Relaxed structures: MgZn5O6

Films of MgZn5O6 with (10-10) faces were cut to different thicknesses. Each has the bulk's composition, and bare surfaces. Indices refer to the conventional cell of the ordered crystal (P31m). On the hexagonal axes of the simpler crystal in which Mg and Zn aren't told apart, (10-10) is of the type {11-20}. The in-plane lattice was held at the bulk's, and all atoms relaxed.

The (10-10) surface of MgZn5O6 (P31m), 4.9 Å film, relaxed in PBE (VASP):
12
Lattice="5.6938 0 0 0 5.2851 0 0 0 16.2873" pbc="T T F"
O 0.066 0.691 6.493
O 3.733 3.328 6.534
Zn 5.448 2.541 6.699
Zn 4.046 5.174 6.703
Zn 1.014 0.045 8.144
O 2.896 0.698 8.144
Mg 2.765 2.686 8.144
O 0.904 3.325 8.144
Zn 5.448 2.541 9.588
Zn 4.046 5.174 9.584
O 0.066 0.691 9.794
O 3.733 3.328 9.754

The (10-10) surface of MgZn5O6 (P31m), 9.9 Å film, relaxed in PBE (VASP):
24
Lattice="5.6938 0 0 0 5.2851 0 0 0 21.2183" pbc="T T F"
O 0.05 0.673 6.48
O 3.768 3.313 6.539
Zn 5.476 2.524 6.737
Zn 4.037 5.162 6.75
Zn 0.988 0.014 8.084
O 2.869 0.673 8.142
Mg 2.801 2.659 8.106
O 0.938 3.296 8.146
Zn 3.803 0.013 9.816
O 0.012 0.652 9.767
Zn 5.665 2.672 9.807
O 3.755 3.285 9.762
Zn 0.956 0.013 11.403
Zn 2.818 2.672 11.412
O 2.859 0.652 11.451
O 0.908 3.285 11.456
Zn 3.835 0.014 13.134
O 0.022 0.673 13.076
Mg 5.648 2.659 13.112
O 3.785 3.296 13.073
Zn 2.629 2.524 14.482
Zn 1.19 5.162 14.468
O 2.897 0.673 14.738
O 0.921 3.313 14.68

The (10-10) surface of MgZn5O6 (P31m), 14.8 Å film, relaxed in PBE (VASP):
36
Lattice="5.6938 0 0 0 5.2851 0 0 0 26.1493" pbc="T T F"
O 0.054 0.668 6.48
O 3.773 3.307 6.537
Zn 5.481 2.52 6.734
Zn 4.039 5.158 6.744
Zn 0.989 0.009 8.086
O 2.871 0.667 8.136
Mg 2.808 2.654 8.107
O 0.944 3.291 8.143
Zn 3.805 0.005 9.803
O 0.013 0.645 9.77
Zn 5.672 2.664 9.801
O 3.764 3.278 9.764
Zn 0.943 0.008 11.423
O 2.844 0.647 11.432
Zn 2.835 2.667 11.427
O 0.928 3.281 11.446
Zn 3.793 0.003 13.075
O 5.691 0.656 13.075
Mg 5.682 2.649 13.075
O 3.799 3.278 13.075
Zn 0.943 0.008 14.726
O 2.844 0.647 14.718
Zn 2.835 2.667 14.723
O 0.928 3.281 14.703
Zn 3.805 0.005 16.346
Zn 5.672 2.664 16.348
O 0.013 0.645 16.38
O 3.764 3.278 16.385
O 2.871 0.667 18.014
Mg 2.808 2.654 18.042
O 0.944 3.291 18.007
Zn 0.989 0.009 18.063
Zn 5.481 2.52 19.415
Zn 4.039 5.158 19.406
O 3.773 3.307 19.612
O 0.054 0.668 19.67
